Relaxed structures: InCo3BiS2

In InCo3BiS2, one Bi atom in 4 was replaced by Ge or Sn. All runs used one cell of 28 atoms, in which the atoms and the lattice relaxed.

Ge substituting for Bi in InCo3BiS2 (R-3m), 1 in 4, spin-polarized, relaxed in PBEsol (VASP):
{"group": "R-3m", "cell": {"a": 10.542, "c": 13.29}, "sites": [["Bi", "9e", 0, 0.5, 0], ["Co", "18f", 0, 0.2378, 0], ["Co", "18h", 0.0846, 0.1691, 0.6663], ["Ge", "3a", 0, 0, 0], ["In", "3b", 0, 0, 0.5], ["In", "9d", 0, 0.5, 0.5], ["S", "6c", 0, 0, 0.2198], ["S", "18h", 0.0028, 0.5014, 0.7806]]}

Sn substituting for Bi in InCo3BiS2 (R-3m), 1 in 4, spin-polarized, relaxed in PBEsol (VASP):
{"group": "R-3m", "cell": {"a": 10.627, "c": 13.27}, "sites": [["Bi", "9e", 0, 0.5, 0], ["Co", "18f", 0, 0.2455, 0], ["Co", "18h", 0.0837, 0.1674, 0.6663], ["In", "3b", 0, 0, 0.5], ["In", "9d", 0, 0.5, 0.5], ["S", "6c", 0, 0, 0.2204], ["S", "18h", 0.001, 0.5005, 0.7798], ["Sn", "3a", 0, 0, 0]]}
